K6HgTe4 (P63mc)

This crystal was modelled from K6CdO4 (P63mc) by replacing O by Te, then replacing Cd by Hg.

How was it computed?
PBE: plane-wave DFT (VASP), gave the structure
HSE06@PBE: hybrid DFT (GPAW), at the PBE geometry
PET-MAD-S 1.6: machine-learned potential, relaxed for itself

Computing times, on virtual CPUs of a shared server
Method | k-points | One run
PBE (VASP) | 2×2×3 | not given
r2SCAN+D3(BJ) (GPAW) | 2×2×3 | 10 min on 8 CPUs
HSE06@PBE (GPAW) | 1×1×2 | 72 s on 8 CPUs
PET-MAD-S 1.6 | n/a | under 1 s on 1 CPU
One run is the wall time to compute the 22-atom cell from scratch, at fixed geometry with those k-points, plus any analysis of its bands, orbitals and charges, which differs between methods.

Spin-orbit coupling is left out of the properties listed below, though the crystal holds Hg and Te.

Where are the atoms?
{"space_group": "P63mc (No. 186)", "abc_angstrom": [11.178, 11.178, 8.501], "angles": [90, 90, 120], "sites": [["Te", "6c", 0.1896, 0.3791, 0.3671], ["Te", "2b", 0.6667, 0.3333, 0.4146], ["K", "6c", 0.5243, 0.0486, 0.1411], ["K", "6c", 0.3007, 0.1504, 0.4639], ["Hg", "2b", 0.3333, 0.6667, 0.2615]]}

What is known of its stability?
At 0 K, PET-MAD-S 1.6 finds no imaginary vibration in a supercell of 44 atoms.

What does the calculation predict?
Property | Method and value
Band gap (eV) | PBE gives 1.32, HSE06@PBE gives 1.98
Formation energy (eV/atom) | PBE gives −0.918, PET-MAD-S 1.6 gives −1.128
Volume per atom (Å³) | PBE gives 41.81, PET-MAD-S 1.6 gives 40.15
Bulk modulus (GPa) | PET-MAD-S 1.6 gives 15
Harmonic-mean electron mass (m_e) | PBE gives 0.285
Harmonic-mean hole mass (m_e) | PBE gives 0.77

In PBE the gap is direct; the valence edge is mainly Te p; the conduction edge is mainly Hg s, Te s and Te p.